Crystal record: Ba7CaO8 (P-6m2)

This crystal was derived from BaO (P63/mmc) by replacing 12.5% of the Ba by Ca in an ordered pattern.

We optimised the atoms and lattice with plane-wave r2SCAN in VASP, keeping the symmetry. We then ran the hybrid HSE06 (VASP) on the result. For comparison we relaxed it with PBEsol (VASP).

Computing times, on virtual CPUs of a shared Intel Xeon server
Method | k-points | One run
r2SCAN (VASP) | 4×4×4 | 6.9 min on 2 CPUs
PBEsol (VASP) | 4×4×4 | 5.9 min on 2 CPUs
HSE06 (VASP) | 2×2×2 | 11 min on 2 CPUs
CAM-B3LYP (VASP) | 2×2×2 | 14 min on 2 CPUs
One run is the wall time to compute the 16-atom cell from scratch, at fixed geometry with those k-points, plus any analysis of its bands, orbitals and charges, which differs between methods.

A machine-learned potential finds that this structure, once disturbed, distorts and gains at least 10 meV per atom.

data_Ba7CaO8
_symmetry_space_group_name_H-M 'P-6m2'
_symmetry_Int_Tables_number 187
_cell_length_a 7.475
_cell_length_b 7.475
_cell_length_c 6.521
_cell_angle_alpha 90
_cell_angle_beta 90
_cell_angle_gamma 120
loop_
_atom_site_label
_atom_site_fract_x
_atom_site_fract_y
_atom_site_fract_z
O1 0.3469 0.1735 0.2575
O2 0.3333 0.6667 0.2497
Ca1 0.6667 0.3333 0.5
Ba1 0.1684 0.3368 0.5
Ba2 0.5022 0.0044 0
Ba3 0 0 0

Property | r2SCAN | HSE06 | PBEsol
Band gap (eV) | 2.88 | 3.84 | 2.39
Formation energy (eV/atom) | −2.787 | n/a | −2.634
Volume per atom (Å³) | 19.72 | n/a | 19.11
Harmonic-mean electron mass (m_e) | 0.614 | n/a | 0.582
Harmonic-mean hole mass (m_e) | 0.95 | n/a | 0.92

In r2SCAN the gap is direct in this ordered cell; the valence edge is mainly O p; the conduction edge is mainly Ba d. CAM-B3LYP typically makes a semiconductor's gap 2.5 eV too wide. The hybrid CAM-B3LYP in the program VASP disagrees on the band gap, giving 6.93 eV.

At 0 K, PBEsol finds it unstable, with imaginary vibration at the zone centre (down to 107i cm⁻¹).